Relaxed structures: HfZrO4

Biaxial strain was applied to HfZrO4 in the (001) plane. Positive strain is tensile. The atoms and the rest of the lattice relaxed, so that the only stress is the imposed one.

HfZrO4 (P-4m2), -1.6% biaxial strain in the (001) plane, relaxed in PBE (VASP):
{"group": "P-4m2", "cell": {"a": 3.548, "c": 5.294}, "sites": [["Hf", "1c", 0.5, 0.5, 0.5], ["O", "2g", 0, 0.5, 0.1982], ["O", "2g", 0, 0.5, 0.6942], ["Zr", "1a", 0, 0, 0]]}

HfZrO4 (P-4m2), -0.8% biaxial strain in the (001) plane, relaxed in PBE (VASP):
{"group": "P-4m2", "cell": {"a": 3.577, "c": 5.273}, "sites": [["Hf", "1c", 0.5, 0.5, 0.5], ["O", "2g", 0, 0.5, 0.1973], ["O", "2g", 0, 0.5, 0.6933], ["Zr", "1a", 0, 0, 0]]}

HfZrO4 (P-4m2), +0.8% biaxial strain in the (001) plane, relaxed in PBE (VASP):
{"group": "P-4m2", "cell": {"a": 3.634, "c": 5.238}, "sites": [["Hf", "1c", 0.5, 0.5, 0.5], ["O", "2g", 0, 0.5, 0.195], ["O", "2g", 0, 0.5, 0.691], ["Zr", "1a", 0, 0, 0]]}

HfZrO4 (P-4m2), +1.6% biaxial strain in the (001) plane, relaxed in PBE (VASP):
{"group": "P-4m2", "cell": {"a": 3.663, "c": 5.223}, "sites": [["Hf", "1c", 0.5, 0.5, 0.5], ["O", "2g", 0, 0.5, 0.1935], ["O", "2g", 0, 0.5, 0.6897], ["Zr", "1a", 0, 0, 0]]}

HfZrO4 (P-4m2), +1.6% biaxial strain in the (001) plane, other dimensions held, relaxed in PBE (VASP):
{"group": "P-4m2", "cell": {"a": 3.663, "c": 5.255}, "sites": [["Hf", "1c", 0.5, 0.5, 0.5], ["O", "2g", 0, 0.5, 0.1917], ["O", "2g", 0, 0.5, 0.6878], ["Zr", "1a", 0, 0, 0]]}
